Relaxed structures: CoNiTe4

In CoNiTe4, a fraction x of the Co atoms was replaced by Mn. Every composition used one cell of 12 atoms with 2 of these sites, and the atoms and the lattice relaxed.

CoNiTe4 (P2/m), relaxed in r2SCAN+rVV10 (our DFT code):
{"group": "P2/m", "cell": {"a": 5.417, "b": 3.809, "c": 6.609, "beta": 90.62}, "sites": [["Co", "1f", 0, 0.5, 0.5], ["Ni", "1a", 0, 0, 0], ["Te", "2m", 0.2423, 0, 0.3411], ["Te", "2n", 0.2346, 0.5, 0.8315]]}

CoNiTe4 (P2/m), relaxed in rVV10 (our DFT code):
{"group": "P2/m", "cell": {"a": 5.505, "b": 3.882, "c": 6.737, "beta": 90.36}, "sites": [["Co", "1f", 0, 0.5, 0.5], ["Ni", "1a", 0, 0, 0], ["Te", "2m", 0.2432, 0, 0.341], ["Te", "2n", 0.2368, 0.5, 0.8303]]}

CoNiTe4 (P2/m), relaxed in BEEF-vdW (VASP):
{"group": "P2/m", "cell": {"a": 5.616, "b": 3.863, "c": 6.702, "beta": 90.42}, "sites": [["Co", "1f", 0, 0.5, 0.5], ["Ni", "1a", 0, 0, 0], ["Te", "2m", 0.2362, 0, 0.3415], ["Te", "2n", 0.2299, 0.5, 0.8298]]}

MnCoNi2Te8 (C2/m), spin-polarized, not the ground state, relaxed in rVV10 (our DFT code):
{"group": "C2/m", "cell": {"a": 11.21, "b": 7.807, "c": 8.767, "beta": 129.43}, "sites": [["Co", "2d", 0, 0.5, 0.5], ["Mn", "2c", 0, 0, 0.5], ["Ni", "4e", 0.25, 0.25, 0], ["Te", "4i", 0.0486, 0.5, 0.8304], ["Te", "4i", 0.0502, 0, 0.8395], ["Te", "8j", 0.2062, 0.2563, 0.663]]}

MnCoNi2Te8 (C2/m), spin-polarized, not the ground state, relaxed in BEEF-vdW (VASP):
{"group": "C2/m", "cell": {"a": 11.444, "b": 7.792, "c": 8.814, "beta": 130.13}, "sites": [["Co", "2d", 0, 0.5, 0.5], ["Mn", "2c", 0, 0, 0.5], ["Ni", "4e", 0.25, 0.25, 0], ["Te", "4i", 0.0521, 0.5, 0.8301], ["Te", "4i", 0.0538, 0, 0.8414], ["Te", "8j", 0.203, 0.2578, 0.6632]]}

MnNiTe4 (P2/m), spin-polarized, relaxed in r2SCAN+rVV10 (our DFT code):
{"group": "P2/m", "cell": {"a": 5.58, "b": 3.888, "c": 6.768, "beta": 90.68}, "sites": [["Mn", "1f", 0, 0.5, 0.5], ["Ni", "1a", 0, 0, 0], ["Te", "2m", 0.2621, 0, 0.3264], ["Te", "2n", 0.2396, 0.5, 0.8485]]}

MnNiTe4 (P2/m), spin-polarized, relaxed in rVV10 (our DFT code):
{"group": "P2/m", "cell": {"a": 5.715, "b": 3.895, "c": 6.825, "beta": 91.37}, "sites": [["Mn", "1f", 0, 0.5, 0.5], ["Ni", "1a", 0, 0, 0], ["Te", "2m", 0.2555, 0, 0.335], ["Te", "2n", 0.2364, 0.5, 0.8407]]}

MnNiTe4 (P2/m), spin-polarized, relaxed in BEEF-vdW (VASP):
{"group": "P2/m", "cell": {"a": 5.829, "b": 3.889, "c": 6.81, "beta": 91.58}, "sites": [["Mn", "1f", 0, 0.5, 0.5], ["Ni", "1a", 0, 0, 0], ["Te", "2m", 0.2491, 0, 0.3337], ["Te", "2n", 0.231, 0.5, 0.842]]}
